Relaxed structures: HgS

In HgS, one Hg atom in 12 was replaced by Zn, In or Tl. All runs used one cell of 24 atoms, in which the atoms and the lattice relaxed.

Zn substituting for Hg in HgS (P3221), 1 in 12, relaxed in PBE+D3(BJ) (VASP):
24
Lattice="8.4611 0 0 -4.2305 6.9724 -0.1442 0 -0.1903 9.4478" pbc="T T T"
Hg 5.763 2.509 -0.039
S -0.035 3.434 1.518
S 4.195 3.475 1.487
S 2.096 -0.032 1.575
S 6.357 -0.032 1.575
Hg 1.532 4.4 3.044
Hg 3.616 0.989 3.139
Hg 5.644 4.536 3.111
Hg 7.868 0.88 3.215
S 5.276 1.719 4.721
S 3.125 5.169 4.655
S -1.205 5.319 4.745
S 1.003 1.577 4.854
Hg 3.43 3.331 6.242
Hg -0.801 3.387 6.21
Zn 1.639 -0.127 6.299
Hg 5.549 -0.127 6.299
S 5.234 5.142 7.599
S 3.026 1.4 7.707
S 1.046 5 7.732
S 7.356 1.55 7.798
Hg 3.637 5.839 9.238
Hg 1.413 2.183 9.342
Hg -0.614 5.73 9.313

In substituting for Hg in HgS (P3221), 1 in 12, relaxed in PBE+D3(BJ) (VASP):
24
Lattice="8.3176 0 0 -4.1588 6.9155 -0.1529 0 -0.198 9.6221" pbc="T T T"
Hg -0.61 5.843 -0.126
Hg 3.527 5.789 -0.093
Hg 5.777 2.46 -0.04
S -0.079 3.46 1.496
S 2.036 -0.033 1.604
S 6.183 -0.033 1.604
S 4.08 3.389 1.559
Hg -0.632 1.061 3.147
Hg 1.618 4.389 3.095
Hg -2.74 4.489 3.128
Hg 3.548 1.006 3.18
S 1.042 1.82 4.709
S 5.197 1.702 4.805
S 3.224 5.249 4.846
S -1.199 5.282 4.855
Hg -0.749 3.344 6.324
In 1.163 -0.132 6.415
Hg 5.425 -0.132 6.415
Hg 3.41 3.307 6.352
S -0.935 1.402 7.831
S 2.96 1.37 7.822
S 1.038 4.949 7.872
S 5.201 4.832 7.967
Hg 1.419 2.163 9.549

Tl substituting for Hg in HgS (P3221), 1 in 12, spin-polarized, relaxed in PBE+D3(BJ) (VASP):
24
Lattice="8.3414 0 0 -4.1707 7.0916 -0.1229 0 -0.1631 9.617" pbc="T T T"
Hg 3.558 5.952 -0.032
S -0.018 3.609 1.464
S 2.057 -0.027 1.603
S 6.23 -0.027 1.603
S 4.152 3.428 1.618
Hg -0.612 1.085 3.115
Hg 3.556 0.999 3.194
Hg 1.505 4.49 3.163
Hg 5.64 4.525 3.159
S 1.025 1.979 4.623
S 5.189 1.712 4.824
S -1.083 5.291 4.776
S 3.157 5.3 4.773
Hg -0.791 3.414 6.333
Tl 1.22 -0.109 6.411
Hg 5.408 -0.109 6.411
Hg 3.38 3.46 6.366
S 3.087 1.583 7.924
S 7.328 1.574 7.927
S 1.019 5.162 7.875
S 5.195 4.896 8.077
Hg 1.469 2.35 9.541
Hg 5.676 2.384 9.537
Hg -0.615 5.875 9.506
